Relaxed structures from a DFT study of Ir on Si's site in Si3N4 (P63/m)

They can include metastable forms and reference structures, such as a clean host or a free molecule. Learned potentials proposed many of the starting structures, and made any amorphous part.

A periodic cell (IrN96Si71, charge +1), relaxed in r2SCAN:
168
Lattice="0 13.1731 0 11.4083 6.5866 0 -3.8028 6.5866 -11.6244" pbc="T T T"
N -2.443 8.58 -10.9
N 1.014 10.989 -10.902
N 3.795 10.971 -10.898
Si 5.386 11.641 -10.899
Si -2.097 11.742 -10.902
Si 2.415 12.009 -10.901
N -2.356 13.433 -10.903
N 5.182 13.367 -10.901
N 1.35 15.138 -10.904
Si -0.222 15.865 -10.907
Ir 7.184 16.029 -10.9
N 4.965 17.432 -10.897
N -2.786 17.594 -10.9
N 0.006 17.578 -10.9
N 7.626 17.811 -10.902
Si 1.599 18.244 -10.897
Si -1.384 18.616 -10.901
Si 6.15 18.732 -10.897
N 1.406 19.963 -10.894
N 5.174 21.748 -10.894
Si 3.577 22.433 -10.892
N 2.379 12.958 -9.45
Si 2.176 14.676 -9.454
N 3.771 15.348 -9.454
N -1.022 15.371 -9.45
N 2.467 17.805 -9.458
N -1.423 6.388 -9.446
Si -1.607 8.111 -9.43
N -0.01 8.776 -9.449
N 2.777 8.756 -9.44
Si 0.219 10.486 -9.445
N -1.36 11.22 -9.447
N 6.224 11.204 -9.442
Si 5.108 14.268 -9.418
Si -2.419 14.358 -9.437
Si 4.02 17.043 -9.427
N 6.128 19.585 -9.423
Si 1.375 20.91 -9.443
Si 6.005 21.323 -9.431
N 7.603 21.97 -9.445
Si 7.817 23.689 -9.445
N 6.566 15.185 -9.27
Si -1.378 5.436 -7.992
N -2.402 8.569 -7.963
Si 3.581 9.253 -7.985
N 1.016 10.986 -7.994
N 3.79 10.964 -7.994
Si 5.382 11.626 -7.98
Si -2.216 11.654 -7.997
Si 2.416 12.009 -7.994
N 5.157 13.344 -7.963
N -2.41 13.377 -8.006
N 1.369 15.142 -8.001
Si -0.209 15.858 -8.003
N 7.596 17.542 -8.027
N 0.012 17.573 -8.004
N 4.828 17.554 -7.99
Si 1.607 18.245 -7.995
Si 6.212 18.594 -7.984
N 1.414 19.965 -7.991
N 5.176 21.748 -7.98
N 8.628 24.175 -7.991
Si 7.419 15.81 -7.912
N -1.381 11.197 -6.551
Si 2.212 14.681 -6.554
N -1.02 15.347 -6.563
N -1.404 6.376 -6.534
Si 1.387 7.736 -6.534
Si -1.574 8.099 -6.518
N 0.01 8.776 -6.53
N 2.786 8.753 -6.534
Si 0.208 10.493 -6.54
Si 7.817 10.496 -6.54
N 6.229 11.192 -6.533
N 2.385 12.958 -6.545
Si 5.176 14.312 -6.521
N 6.588 15.323 -6.49
N 3.802 15.359 -6.546
Si 4.012 17.072 -6.531
N 2.434 17.788 -6.542
N 6.191 19.545 -6.542
Si 8.984 20.914 -6.55
Si 6.012 21.276 -6.535
N 7.603 21.952 -6.543
N 0.001 4.382 -5.086
Si 1.593 5.062 -5.089
Si -1.381 5.423 -5.085
N 1.41 6.785 -5.084
N 5.178 8.548 -5.084
Si 3.594 9.254 -5.086
N 1.014 10.996 -5.09
N 3.801 10.969 -5.085
N 8.626 10.99 -5.087
Si 5.393 11.644 -5.08
Si 2.42 12.011 -5.091
N 5.208 13.366 -5.071
N 1.382 15.14 -5.105
N 8.99 15.137 -5.073
Si -0.204 15.838 -5.12
Si 7.403 15.835 -5.055
N 4.819 17.577 -5.085
N 7.604 17.554 -5.091
Si 9.196 18.232 -5.094
Si 6.221 18.595 -5.085
N 9.009 19.955 -5.107
Si 2.227 14.685 -3.659
N -1.019 15.325 -3.685
Si 8.977 20.902 -3.657
N 2.423 4.612 -3.63
N 6.188 6.371 -3.635
Si 1.382 7.74 -3.637
Si 6.009 8.095 -3.633
N 0.002 8.779 -3.627
N 2.781 8.763 -3.634
N 7.601 8.773 -3.635
Si 0.211 10.497 -3.637
Si 7.814 10.486 -3.642
N 6.237 11.199 -3.627
N 2.397 12.963 -3.642
N 9.996 12.958 -3.627
Si 5.188 14.32 -3.626
Si 9.821 14.689 -3.624
N 6.589 15.337 -3.617
N 3.811 15.363 -3.642
Si 4.011 17.078 -3.634
N 10.03 17.781 -3.641
Si -0.187 2.639 -2.263
N -0.01 4.37 -2.15
Si 1.587 5.068 -2.184
Si 6.219 5.422 -2.185
N 1.394 6.791 -2.178
N 5.17 8.554 -2.185
Si 3.593 9.273 -2.19
N 1.021 11.003 -2.185
N 3.815 10.987 -2.172
N 8.631 10.966 -2.182
Si 5.41 11.657 -2.174
Si 2.425 12.023 -2.184
Si 10.014 12.007 -2.186
N 5.215 13.376 -2.171
N 1.399 15.154 -2.213
N 8.979 15.162 -2.182
Si 7.385 15.84 -2.17
N 4.821 17.572 -2.183
N 7.594 17.551 -2.178
Si 9.186 18.215 -2.193
N 8.963 19.933 -2.215
N 10.364 8.607 -0.904
Si 8.91 7.683 -0.758
Si 4.021 3.9 -0.734
N 2.443 4.635 -0.732
N 6.182 6.371 -0.729
Si 1.384 7.771 -0.745
Si 5.977 8.09 -0.73
N -0.001 8.796 -0.728
N 2.78 8.785 -0.74
N 7.572 8.761 -0.725
Si 0.211 10.516 -0.731
Si 7.824 10.456 -0.745
N 6.271 11.218 -0.711
N 2.38 12.976 -0.73
N 9.93 12.999 -0.747
Si 5.176 14.324 -0.721
Si 2.194 14.698 -0.746
Si 9.809 14.737 -0.732
N 6.579 15.342 -0.719
N 3.791 15.363 -0.725
N 10.026 17.791 -0.731

A periodic cell (IrN96Si71, charge -3, atomic moments summing to 1.5 μB), relaxed in r2SCAN:
168
Lattice="0 13.1731 0 11.4083 6.5866 0 -3.8028 6.5866 -11.6244" pbc="T T T"
N -3.242 6.836 -10.894
Ir -3.297 8.698 -10.895
N 1.049 10.995 -10.899
N 3.826 10.975 -10.897
Si -2.201 11.65 -10.896
Si 5.416 11.689 -10.896
Si 2.445 12.018 -10.904
N -2.34 13.402 -10.899
N 5.168 13.394 -10.897
N 1.331 15.17 -10.911
Si -0.253 15.946 -10.906
N -2.741 17.456 -10.894
N 7.709 17.523 -10.89
N 4.823 17.592 -10.896
N -0.079 17.656 -10.9
Si 1.533 18.259 -10.896
Si 6.328 18.477 -10.889
Si -1.599 18.799 -10.895
N 1.412 19.994 -10.893
N 5.177 21.704 -10.882
Si 3.599 22.429 -10.888
N 2.384 12.969 -9.456
Si 2.195 14.702 -9.475
N 3.775 15.369 -9.45
Si 4.021 17.08 -9.458
N 2.42 17.796 -9.455
N 6.227 19.517 -9.453
N -1.305 6.447 -9.362
Si -1.664 8.197 -9.365
N -0.009 8.819 -9.413
N 2.78 8.761 -9.439
Si 0.229 10.517 -9.442
N 6.244 11.205 -9.441
N -1.319 11.264 -9.432
Si -2.403 14.332 -9.449
Si 5.207 14.362 -9.434
N -1.022 15.377 -9.444
Si 1.347 20.929 -9.44
Si 6.024 21.23 -9.444
N 7.603 21.936 -9.426
Si 7.826 23.653 -9.444
N 6.525 15.358 -9.306
Si -1.351 5.455 -7.979
Si 3.603 9.248 -7.999
N 1.047 10.994 -7.981
N 3.817 10.962 -7.999
Si -2.199 11.654 -7.994
Si 5.403 11.66 -7.993
Si 2.444 12.016 -8.006
N -2.376 13.386 -7.991
N 5.166 13.361 -7.973
N 1.369 15.134 -8.014
Si 7.397 15.836 -7.982
Si -0.206 15.858 -8.003
N 0.018 17.566 -7.967
N 4.81 17.608 -7.992
Si 1.605 18.246 -7.998
Si 6.245 18.586 -7.999
N 1.429 19.973 -7.982
N 5.183 21.703 -7.993
N 8.641 24.182 -7.99
N 7.627 17.567 -7.944
N -2.408 8.591 -7.837
N 2.408 12.962 -6.555
Si 2.228 14.688 -6.582
N -1.013 15.356 -6.554
N 3.816 15.37 -6.554
N -1.381 6.374 -6.494
Si 1.398 7.74 -6.531
Si -1.568 8.1 -6.463
N 0.026 8.782 -6.497
N 2.804 8.755 -6.538
Si 0.225 10.499 -6.536
Si 7.834 10.507 -6.539
N -1.347 11.222 -6.531
N 6.244 11.201 -6.537
Si 5.208 14.333 -6.542
N 6.598 15.353 -6.48
Si 4.026 17.087 -6.547
N 2.441 17.796 -6.539
N 6.213 19.55 -6.539
Si 9 20.918 -6.544
Si 6.029 21.271 -6.541
N 7.616 21.961 -6.536
N 0.021 4.383 -5.083
Si 1.608 5.064 -5.083
Si -1.361 5.422 -5.058
N 1.427 6.791 -5.079
N 5.191 8.551 -5.088
Si 3.61 9.259 -5.091
N 1.036 10.994 -5.082
N 3.82 10.973 -5.105
N 8.632 11.003 -5.077
Si 5.409 11.658 -5.085
Si 2.438 12.013 -5.103
N 5.228 13.378 -5.081
N 1.394 15.138 -5.147
Si -0.193 15.838 -5.103
Si 7.417 15.842 -5.056
N 4.836 17.589 -5.093
N 7.627 17.563 -5.061
Si 9.214 18.247 -5.083
Si 6.243 18.6 -5.09
N 9.019 19.969 -5.092
N 9.004 15.142 -5.016
N 2.421 12.962 -3.669
Si 2.235 14.689 -3.702
N -1.012 15.35 -3.68
N 3.83 15.37 -3.671
N 2.456 4.63 -3.636
N 6.205 6.379 -3.638
Si 1.395 7.742 -3.626
Si 6.027 8.104 -3.631
N 0.015 8.785 -3.611
N 2.794 8.767 -3.644
N 7.612 8.785 -3.636
Si 0.228 10.505 -3.621
Si 7.825 10.501 -3.622
N 6.238 11.205 -3.631
N 10.021 12.958 -3.606
Si 5.205 14.329 -3.631
Si 9.835 14.68 -3.583
N 6.607 15.346 -3.606
Si 4.032 17.086 -3.638
N 10.052 17.796 -3.628
Si 9.004 20.92 -3.63
N 1.393 15.176 -2.328
Si -0.209 2.66 -2.179
N 0.022 4.391 -2.209
Si 1.604 5.063 -2.174
Si 6.247 5.433 -2.182
N 1.432 6.797 -2.181
N 5.17 8.548 -2.192
Si 3.597 9.273 -2.188
N 1.038 11.007 -2.172
N 3.819 10.981 -2.211
N 8.611 11.02 -2.175
Si 5.406 11.662 -2.17
Si 2.451 12.042 -2.185
Si 10.048 11.996 -2.152
N 5.232 13.388 -2.179
Si 7.406 15.836 -2.151
N 4.85 17.584 -2.193
N 7.62 17.552 -2.169
Si 9.205 18.249 -2.175
N 8.961 19.949 -2.198
N 8.987 15.118 -2.14
N 10.326 8.769 -0.856
N 2.497 13.034 -0.802
Si 2.139 14.784 -0.799
N 3.794 15.406 -0.756
Si 4.032 3.931 -0.732
N 2.483 4.675 -0.736
N 6.185 6.384 -0.73
Si 1.4 7.745 -0.723
Si 9.006 7.775 -0.737
Si 5.996 8.116 -0.723
N -0.002 8.762 -0.73
N 2.782 8.791 -0.745
N 7.575 8.783 -0.731
Si 0.221 10.479 -0.719
Si 7.823 10.493 -0.71
N 6.221 11.209 -0.713
N 10.03 12.929 -0.698
Si 5.15 14.343 -0.722
Si 9.828 14.643 -0.695
N 6.582 15.349 -0.711
N 10.048 17.794 -0.726

A periodic cell (IrN96Si71, charge -2, atomic moments summing to 0.8 μB), relaxed in r2SCAN:
168
Lattice="0 13.1731 0 11.4083 6.5866 0 -3.8028 6.5866 -11.6244" pbc="T T T"
N 7.741 17.993 -11.167
N -2.444 8.64 -10.868
N 3.785 10.946 -10.899
N 1.036 10.959 -10.902
Si 5.372 11.631 -10.905
Si -2.096 11.776 -10.943
Si 2.416 12 -10.903
N 5.101 13.318 -10.92
N -2.203 13.507 -10.897
N 1.343 15.128 -10.9
Si -0.218 15.876 -10.903
N 4.988 17.438 -10.885
N -2.788 17.603 -10.896
N 0.011 17.589 -10.902
Si 1.614 18.239 -10.898
Si -1.383 18.638 -10.896
Si 6.267 18.694 -10.934
N 1.404 19.957 -10.895
N 5.187 21.76 -10.896
Si 3.58 22.412 -10.896
Ir 7.07 16.149 -10.71
Si -1.638 8.144 -9.462
Si 0.212 10.484 -9.45
N -1.334 11.25 -9.463
Si 2.192 14.674 -9.452
N 3.782 15.328 -9.453
N 2.476 17.791 -9.456
N -1.407 6.397 -9.438
N -0.003 8.775 -9.432
N 6.211 11.196 -9.436
N 2.357 12.947 -9.449
Si 5.127 14.208 -9.418
Si -2.387 14.371 -9.441
N -1.016 15.422 -9.43
Si 4.051 17.023 -9.443
N 6.134 19.574 -9.441
Si 1.359 20.907 -9.443
Si 6.017 21.296 -9.443
N 2.787 21.889 -9.446
N 7.612 21.968 -9.444
Si 7.809 23.692 -9.443
N 6.603 14.861 -9.175
Si -1.374 5.448 -7.996
N -2.375 8.6 -7.96
Si 3.582 9.22 -7.995
N 3.772 10.923 -7.995
N 1.024 10.975 -7.992
Si -2.224 11.636 -8.03
Si 5.354 11.608 -7.972
Si 2.421 12.001 -7.991
N -2.399 13.377 -8.013
N 1.374 15.142 -7.994
Si 7.391 15.753 -8.014
Si -0.196 15.874 -7.99
N 4.83 17.548 -7.991
N 7.592 17.53 -8.009
N 0.021 17.584 -7.992
Si 1.62 18.241 -7.997
Si 6.224 18.581 -8.013
N 1.417 19.959 -7.988
N 5.183 21.734 -7.986
N 8.626 24.182 -7.989
N 5 13.276 -7.921
N -1.377 11.205 -6.559
N -1.015 15.349 -6.56
N 6.189 19.538 -6.552
Si 8.995 20.905 -6.555
N -1.403 6.382 -6.534
Si 1.381 7.729 -6.532
Si -1.579 8.112 -6.534
N 2.793 8.729 -6.535
N 0.016 8.777 -6.518
Si 0.206 10.495 -6.545
Si 7.817 10.493 -6.542
N 6.225 11.179 -6.529
N 2.356 12.953 -6.538
Si 5.179 14.299 -6.543
Si 2.214 14.68 -6.543
N 6.594 15.305 -6.499
N 3.802 15.355 -6.537
Si 4.02 17.063 -6.539
N 2.442 17.789 -6.539
Si 6.02 21.266 -6.543
N 7.611 21.947 -6.547
N 0.002 4.385 -5.107
Si 1.596 5.057 -5.082
Si -1.379 5.428 -5.088
N 1.411 6.784 -5.077
N 5.181 8.547 -5.09
Si 3.596 9.253 -5.093
N 1.014 10.992 -5.087
N 3.797 10.97 -5.089
N 8.624 10.993 -5.091
Si 5.391 11.647 -5.078
Si 2.412 12.016 -5.083
N 5.201 13.363 -5.069
N 1.387 15.147 -5.097
N 8.995 15.151 -5.081
Si -0.205 15.837 -5.104
Si 7.396 15.826 -5.08
N 4.821 17.571 -5.09
N 7.603 17.551 -5.086
Si 9.194 18.233 -5.104
Si 6.222 18.59 -5.096
N 9.008 19.955 -5.109
N -1.01 15.322 -3.69
N 2.432 4.624 -3.628
N 6.175 6.369 -3.644
Si 1.385 7.74 -3.627
Si 6.016 8.094 -3.636
N 0.006 8.781 -3.626
N 2.785 8.77 -3.639
N 7.605 8.769 -3.645
Si 0.21 10.499 -3.633
Si 7.821 10.481 -3.638
N 6.236 11.192 -3.629
N 2.387 12.971 -3.635
N 9.984 12.971 -3.64
Si 5.183 14.319 -3.629
Si 2.207 14.702 -3.626
Si 9.819 14.697 -3.634
N 6.593 15.324 -3.626
N 3.807 15.361 -3.641
Si 4.011 17.077 -3.635
N 10.033 17.782 -3.648
Si 8.995 20.899 -3.639
Si -0.237 2.656 -2.19
N -0.015 4.392 -2.233
Si 1.577 5.063 -2.16
Si 6.224 5.419 -2.19
N 1.407 6.805 -2.17
N 5.167 8.552 -2.191
Si 3.6 9.292 -2.197
N 1.022 11.008 -2.183
N 3.822 11.004 -2.181
N 8.623 10.978 -2.193
Si 5.426 11.657 -2.166
Si 2.424 12.044 -2.168
Si 10.014 12.016 -2.186
N 5.218 13.374 -2.172
N 1.384 15.18 -2.195
N 8.987 15.189 -2.197
Si 7.382 15.834 -2.177
N 4.851 17.543 -2.199
N 7.591 17.541 -2.177
Si 9.177 18.218 -2.199
N 8.912 19.909 -2.227
N 10.291 8.646 -0.939
N 2.518 4.676 -0.76
Si 8.965 7.696 -0.75
N 2.784 8.835 -0.753
N 9.84 13.016 -0.772
Si 4.037 3.889 -0.741
N 6.151 6.361 -0.734
Si 1.409 7.786 -0.734
Si 5.984 8.086 -0.728
N 7.564 8.742 -0.723
N 0 8.793 -0.727
Si 7.866 10.428 -0.734
Si 0.209 10.514 -0.727
N 6.288 11.207 -0.709
N 2.377 12.995 -0.723
Si 5.158 14.323 -0.722
Si 2.135 14.747 -0.683
Si 9.802 14.727 -0.742
N 6.585 15.318 -0.724
N 3.786 15.358 -0.732
N 10.024 17.781 -0.738

A periodic cell (IrN96Si71, atomic moments summing to 0.8 μB), relaxed in r2SCAN:
168
Lattice="0 13.1731 0 11.4083 6.5866 0 -3.8028 6.5866 -11.6244" pbc="T T T"
N -2.42 8.641 -10.899
N 1.025 10.98 -10.901
N 3.789 10.96 -10.898
Si 5.38 11.631 -10.9
Si -2.071 11.775 -10.906
Si 2.417 12.009 -10.902
N 5.134 13.337 -10.903
N -2.279 13.478 -10.906
N 1.349 15.134 -10.903
Si -0.217 15.872 -10.902
Ir 7.153 16.115 -10.893
N 4.997 17.434 -10.9
N -2.783 17.603 -10.9
N 0.011 17.585 -10.901
N 7.692 17.91 -10.918
Si 1.608 18.245 -10.898
Si -1.379 18.63 -10.9
Si 6.201 18.738 -10.903
N 1.404 19.964 -10.895
N 5.183 21.755 -10.897
Si 3.581 22.423 -10.895
Si -1.622 8.133 -9.454
Si 2.182 14.676 -9.452
N 3.775 15.339 -9.458
N 2.479 17.8 -9.462
N -1.417 6.399 -9.446
N 2.783 8.741 -9.443
N -0.006 8.778 -9.44
Si 0.224 10.487 -9.444
N -1.335 11.243 -9.447
N 6.222 11.201 -9.44
N 2.371 12.954 -9.447
Si 5.117 14.246 -9.421
Si -2.404 14.37 -9.441
N -1.018 15.397 -9.436
Si 4.039 17.033 -9.433
N 6.122 19.592 -9.422
Si 1.369 20.91 -9.442
Si 6.01 21.322 -9.433
N 7.608 21.974 -9.444
Si 7.817 23.694 -9.447
N 6.561 15.106 -9.282
Si -1.376 5.444 -7.998
N -2.401 8.577 -7.97
Si 3.58 9.247 -7.99
N 1.026 10.98 -7.989
N 3.788 10.955 -7.993
Si -2.22 11.645 -8.011
Si 5.378 11.622 -7.977
Si 2.419 12.008 -7.99
N -2.413 13.376 -8.014
N 1.37 15.14 -7.996
Si 7.396 15.783 -7.959
Si -0.202 15.869 -7.992
N 7.59 17.529 -8.034
N 0.017 17.582 -7.998
N 4.832 17.551 -7.99
Si 1.617 18.242 -8
Si 6.217 18.591 -7.994
N 1.415 19.96 -7.991
N 5.179 21.752 -7.98
N 8.628 24.179 -7.991
N 5.113 13.323 -7.95
N -1.382 11.197 -6.556
N -1.021 15.347 -6.557
Si 8.987 20.906 -6.555
N -1.402 6.378 -6.535
Si 1.383 7.733 -6.536
Si -1.578 8.103 -6.532
N 2.786 8.745 -6.536
N 0.009 8.778 -6.53
Si 0.207 10.494 -6.542
Si 7.82 10.495 -6.54
N 6.232 11.189 -6.53
N 2.378 12.958 -6.54
Si 5.172 14.304 -6.526
Si 2.209 14.682 -6.546
N 6.589 15.308 -6.502
N 3.8 15.356 -6.54
Si 4.013 17.068 -6.536
N 2.436 17.788 -6.541
N 6.193 19.543 -6.545
Si 6.017 21.274 -6.539
N 7.609 21.95 -6.546
N 0.002 4.381 -5.084
Si 1.593 5.059 -5.087
Si -1.378 5.424 -5.088
N 1.411 6.784 -5.083
N 5.178 8.548 -5.089
Si 3.593 9.253 -5.09
N 1.015 10.995 -5.09
N 3.803 10.969 -5.087
N 8.627 10.991 -5.087
Si 5.395 11.643 -5.077
Si 2.42 12.011 -5.086
N 5.203 13.362 -5.07
N 1.38 15.141 -5.097
N 8.989 15.138 -5.081
Si -0.208 15.834 -5.106
Si 7.399 15.829 -5.07
N 4.819 17.574 -5.089
N 7.602 17.55 -5.095
Si 9.194 18.229 -5.1
Si 6.221 18.593 -5.089
N 9.006 19.952 -5.11
N -1.016 15.315 -3.671
Si 8.978 20.894 -3.653
N 2.426 4.614 -3.63
N 6.183 6.37 -3.639
Si 1.382 7.739 -3.634
Si 6.011 8.095 -3.637
N 0.004 8.78 -3.63
N 2.784 8.764 -3.636
N 7.603 8.77 -3.643
Si 0.213 10.499 -3.636
Si 7.819 10.482 -3.639
N 6.241 11.197 -3.626
N 2.397 12.967 -3.639
N 9.998 12.96 -3.632
Si 5.186 14.318 -3.627
Si 2.222 14.692 -3.645
Si 9.821 14.69 -3.632
N 6.591 15.329 -3.624
N 3.811 15.363 -3.641
Si 4.012 17.078 -3.635
N 10.032 17.779 -3.647
Si -0.206 2.622 -2.215
N -0.01 4.366 -2.153
Si 1.588 5.064 -2.176
Si 6.222 5.421 -2.187
N 1.398 6.795 -2.174
N 5.171 8.554 -2.188
Si 3.599 9.282 -2.195
N 1.022 11.009 -2.185
N 3.821 10.994 -2.177
N 8.638 10.967 -2.187
Si 5.42 11.656 -2.169
Si 2.428 12.032 -2.179
Si 10.022 12.009 -2.184
N 5.218 13.374 -2.172
N 1.4 15.165 -2.204
N 8.984 15.169 -2.191
Si 7.385 15.834 -2.175
N 7.591 17.543 -2.18
N 4.83 17.565 -2.19
Si 9.181 18.21 -2.198
N 8.928 19.915 -2.227
N 10.361 8.539 -0.889
Si 8.921 7.664 -0.755
N 9.918 13.008 -0.755
Si 4.029 3.9 -0.734
N 2.472 4.658 -0.74
N 6.173 6.369 -0.733
Si 1.399 7.787 -0.744
Si 5.983 8.09 -0.73
N 0.002 8.802 -0.731
N 2.786 8.813 -0.746
N 7.576 8.753 -0.724
Si 7.844 10.446 -0.744
Si 0.212 10.522 -0.73
N 6.283 11.213 -0.709
N 2.386 12.986 -0.729
Si 5.172 14.324 -0.723
Si 2.181 14.721 -0.719
Si 9.812 14.738 -0.739
N 6.585 15.329 -0.722
N 3.797 15.366 -0.734
N 10.025 17.789 -0.735

A periodic cell (IrN96Si71, charge +2, atomic moments summing to 0.8 μB), relaxed in r2SCAN:
168
Lattice="0 13.1731 0 11.4083 6.5866 0 -3.8028 6.5866 -11.6244" pbc="T T T"
N -2.426 8.553 -10.9
N 1.016 10.992 -10.9
N 3.798 10.976 -10.899
Si 5.395 11.63 -10.9
Si -2.093 11.74 -10.902
Si 2.419 12.011 -10.902
N -2.368 13.423 -10.904
N 5.202 13.366 -10.9
N 1.352 15.133 -10.904
Si -0.221 15.858 -10.905
Ir 7.232 15.977 -10.901
N 4.941 17.443 -10.897
N -2.781 17.592 -10.901
N 0.009 17.571 -10.899
N 7.616 17.773 -10.897
Si 1.598 18.245 -10.896
Si -1.378 18.608 -10.898
Si 6.134 18.724 -10.895
N 1.405 19.965 -10.894
N 5.176 21.748 -10.894
Si 3.583 22.435 -10.893
N 2.393 12.96 -9.45
Si 2.174 14.677 -9.452
N 3.772 15.352 -9.454
N 2.46 17.805 -9.455
N -1.416 6.38 -9.441
Si -1.589 8.094 -9.412
N -0.01 8.779 -9.447
N 2.777 8.76 -9.443
Si 0.221 10.492 -9.444
N -1.365 11.213 -9.447
N 6.229 11.201 -9.442
Si 5.086 14.259 -9.421
Si -2.422 14.358 -9.441
N -1.023 15.366 -9.45
Si 4.012 17.052 -9.424
N 6.135 19.583 -9.427
Si 1.381 20.91 -9.443
Si 6.003 21.323 -9.432
N 7.601 21.967 -9.446
Si 7.82 23.685 -9.446
N 6.544 15.241 -9.287
Si -1.378 5.426 -7.986
N -2.422 8.556 -7.968
Si 3.581 9.258 -7.988
N 1.016 10.991 -7.995
N 3.794 10.97 -7.995
Si 5.389 11.623 -7.981
Si -2.209 11.663 -7.996
Si 2.418 12.01 -7.993
N -2.407 13.381 -8.008
N 5.182 13.35 -7.967
N 1.367 15.138 -7.998
Si -0.21 15.855 -8.002
N 0.013 17.568 -7.998
N 4.831 17.553 -7.989
N 7.597 17.556 -8.031
Si 1.604 18.245 -7.994
Si 6.206 18.604 -7.984
N 1.41 19.964 -7.993
N 5.173 21.747 -7.981
N 8.627 24.17 -7.99
Si 7.42 15.84 -7.895
N -1.382 11.199 -6.551
N -1.023 15.347 -6.562
Si 8.982 20.913 -6.55
N -1.407 6.373 -6.533
Si 1.385 7.737 -6.538
Si -1.582 8.093 -6.515
N 0.001 8.778 -6.54
N 2.782 8.755 -6.537
Si 0.207 10.497 -6.541
Si 7.816 10.495 -6.538
N 6.231 11.195 -6.532
N 2.39 12.96 -6.546
Si 5.173 14.315 -6.516
Si 2.208 14.681 -6.55
N 6.581 15.333 -6.492
N 3.8 15.358 -6.544
Si 4.008 17.072 -6.532
N 2.432 17.789 -6.541
N 6.186 19.548 -6.54
Si 6.011 21.279 -6.535
N 7.604 21.951 -6.542
N 0.002 4.386 -5.08
Si 1.593 5.068 -5.089
Si -1.385 5.423 -5.083
N 1.409 6.79 -5.086
N 5.174 8.549 -5.086
Si 3.591 9.256 -5.088
N 1.014 10.996 -5.092
N 3.802 10.971 -5.087
N 8.625 10.988 -5.084
Si 5.393 11.644 -5.078
Si 2.42 12.01 -5.093
N 5.208 13.367 -5.071
N 1.376 15.14 -5.102
N 8.98 15.137 -5.074
Si -0.208 15.843 -5.124
Si 7.396 15.84 -5.051
N 4.817 17.576 -5.086
N 7.602 17.556 -5.094
Si 9.195 18.235 -5.095
Si 6.218 18.597 -5.086
N 9.009 19.957 -5.105
Si 2.221 14.68 -3.661
N -1.023 15.333 -3.682
Si 8.976 20.903 -3.659
N 2.422 4.615 -3.631
N 6.191 6.373 -3.635
Si 1.381 7.743 -3.638
Si 6.008 8.097 -3.637
N -0.001 8.778 -3.633
N 2.781 8.763 -3.636
N 7.602 8.771 -3.635
Si 0.211 10.495 -3.639
Si 7.813 10.485 -3.64
N 6.237 11.2 -3.625
N 2.395 12.96 -3.641
N 9.992 12.96 -3.627
Si 5.182 14.32 -3.623
Si 9.818 14.691 -3.626
N 6.582 15.34 -3.614
N 3.804 15.365 -3.634
Si 4.009 17.081 -3.635
N 10.031 17.781 -3.645
Si -0.185 2.669 -2.279
Si 1.596 5.078 -2.184
Si 6.22 5.423 -2.186
N 1.398 6.796 -2.178
N 5.168 8.549 -2.187
Si 3.59 9.269 -2.19
N 1.02 10.999 -2.187
N 3.815 10.981 -2.174
N 8.635 10.964 -2.18
Si 5.406 11.656 -2.174
Si 2.425 12.014 -2.188
Si 10.01 12.016 -2.183
N 5.212 13.376 -2.17
N 1.381 15.144 -2.207
N 8.977 15.16 -2.183
Si 7.385 15.843 -2.168
N 4.818 17.576 -2.183
N 7.596 17.555 -2.18
Si 9.191 18.209 -2.194
N 8.983 19.936 -2.209
N -0.006 4.384 -2.142
N 10.343 8.655 -0.889
Si 8.887 7.671 -0.754
Si 2.214 14.681 -0.763
Si 4.024 3.905 -0.732
N 2.439 4.627 -0.732
N 6.195 6.373 -0.731
Si 1.382 7.772 -0.745
Si 5.975 8.09 -0.732
N -0.005 8.793 -0.728
N 2.781 8.78 -0.738
N 7.573 8.764 -0.723
Si 0.215 10.512 -0.731
Si 7.815 10.464 -0.745
N 6.263 11.217 -0.713
N 2.386 12.967 -0.732
N 9.939 12.995 -0.74
Si 5.183 14.322 -0.721
Si 9.807 14.735 -0.732
N 6.579 15.346 -0.717
N 3.793 15.366 -0.725
N 10.031 17.788 -0.734
